Relaxed structures: HgZn2Sn3P6

One point defect at a time was put into HgZn2Sn3P6: P-on-Zn antisite; Hg-on-Zn antisite; Sn vacancy (site 2 of 2). The perfect cell has 24 atoms. Its lattice was held, and the atoms relaxed.

A neutral P-on-Zn antisite in HgZn2Sn3P6 (P-4m2), 24-atom cell, relaxed in PBE (VASP):
24
Lattice="4.0854 -4.0854 0 4.0854 4.0854 0 -4.0854 0 17.4144" pbc="T T T"
Hg 0.037 -0.002 0.068
P 4.056 -2.023 1.544
P 4.056 2.02 1.544
Sn 1.99 -2.031 3.073
Sn 1.99 2.028 3.073
P 1.904 -0.002 4.629
P 5.989 -0.002 4.581
Zn -0.185 -0.002 5.857
Zn 3.954 -0.002 5.865
P 3.824 -2.046 7.116
P 3.824 2.043 7.116
Sn 1.758 -2.051 8.651
Sn 1.758 2.048 8.651
P -2.135 -0.002 10.089
P 1.962 -0.002 10.372
Zn 4.132 -0.002 11.425
P 0.193 -0.002 11.758
P 0.337 -2.056 12.794
P 0.337 2.053 12.794
Sn 2.354 -2.095 14.38
Sn 2.354 2.092 14.38
P 2.187 -0.002 15.818
P -1.948 -0.002 15.926
Hg 0.144 -0.002 17.396

A neutral Hg-on-Zn antisite in HgZn2Sn3P6 (P-4m2), 24-atom cell, relaxed in PBE (VASP):
24
Lattice="4.0854 -4.0854 0 4.0854 4.0854 0 -4.0854 0 17.4144" pbc="T T T"
Hg 4.085 0 0.163
P 4.085 -2.101 1.561
P 4.085 2.101 1.561
Sn 2.043 -2.043 3.078
Sn 2.043 2.043 3.078
P 2.056 0 4.607
P 6.115 0 4.607
Zn 0 0 5.828
Zn 4.085 0 5.88
P 4.085 -2.063 7.101
P 4.085 2.063 7.101
Sn 2.043 -2.043 8.627
Sn 2.043 2.043 8.627
P -2.137 0 10.146
P 2.137 0 10.146
Hg 0 0 11.531
Zn 4.085 0 11.511
P 0 -2.148 12.895
P 0 2.148 12.895
Sn 2.043 -2.043 14.416
Sn 2.043 2.043 14.416
P -1.972 0 15.934
P 1.972 0 15.934
Hg 4.085 0 17.331

A neutral Sn vacancy (site 2 of 2) in HgZn2Sn3P6 (P-4m2), 24-atom cell, spin-polarized, relaxed in PBE (VASP):
{"group": "I-42m", "cell": {"a": 5.778, "c": 34.829}, "sites": [["Hg", "4d", 0, 0.5, 0.25], ["P", "8i", 0.2462, 0.2462, 0.0418], ["P", "8i", 0.2481, 0.2481, 0.3856], ["P", "8i", 0.2496, 0.2496, 0.2044], ["Sn", "2b", 0, 0, 0.5], ["Sn", "4e", 0, 0, 0.1592], ["Sn", "4e", 0, 0, 0.3405], ["Zn", "8h", 0, 0.5, 0.0759]]}
